Crystal record: Ta2W3Si10 (C2/m)

The starting structure is that of WSi2 (I4/mmm), with 2/5 of the W replaced by Ta in one ordered arrangement.

The geometry is from r2SCAN (VASP, 450 eV cutoff) under symmetry constraints. Values from PBEsol (VASP) and the machine-learned potential PET-OMat-S follow a separate relaxation.

Computing times, on virtual CPUs of a shared Intel Xeon server
Method | k-points | One run
r2SCAN (VASP) | 10×10×3 | not given
r2SCAN (GPAW) | 10×10×3 | 12 min on 8 CPUs
PBEsol (VASP) | 10×10×3 | not given
OFR2 (VASP) | 10×10×3 | not given
r2SCAN+rVV10 (VASP) | 10×10×3 | not given
mTASK (VASP) | 10×10×3 | not given
HSE06 (VASP) | 10×10×4 | not given
PET-OMat-S | n/a | under 1 s on 1 CPU
One run is the wall time to compute the 15-atom cell from scratch, at fixed geometry with those k-points, plus any analysis of its bands, orbitals and charges, which differs between methods. HSE06 (VASP) takes its exact exchange from every second k-point along each axis.

The density of states is a broadened average over interpolated bands, and can be 20% or more from the value at the Fermi level itself.

Formation energy (eV/atom): r2SCAN gives −0.327, PBEsol gives −0.471, PET-OMat-S gives −0.357
Volume per atom (Å³): r2SCAN gives 13.85, PBEsol gives 13.78, PET-OMat-S gives 14.09
Bulk modulus (GPa): PET-OMat-S gives 200
Density of states within 0.4 eV of E_F (states/eV per atom): r2SCAN gives 0.22, PBEsol gives 0.23

It has no band gap in r2SCAN, and the states at the Fermi level are mainly W d and Ta d. It has none in HSE06 either.

At 0 K, PET-OMat-S finds no imaginary vibration in a supercell of 30 atoms.

{"space_group": "C2/m (No. 12)", "abc_angstrom": [12.531, 3.24, 10.235], "angles": [90, 90.09, 90], "sites": [["Si", "4i", 0.1346, 0, 0.8023], ["Si", "4i", 0.268, 0, 0.6029], ["Si", "4i", 0.0678, 0, 0.3988], ["Si", "4i", 0.5345, 0, 0.1979], ["Si", "4i", 0.6659, 0, 0.0009], ["Ta", "4i", 0.4002, 0, 0.3989], ["W", "2a", 0, 0, 0], ["W", "4i", 0.2007, 0, 0.1976]]}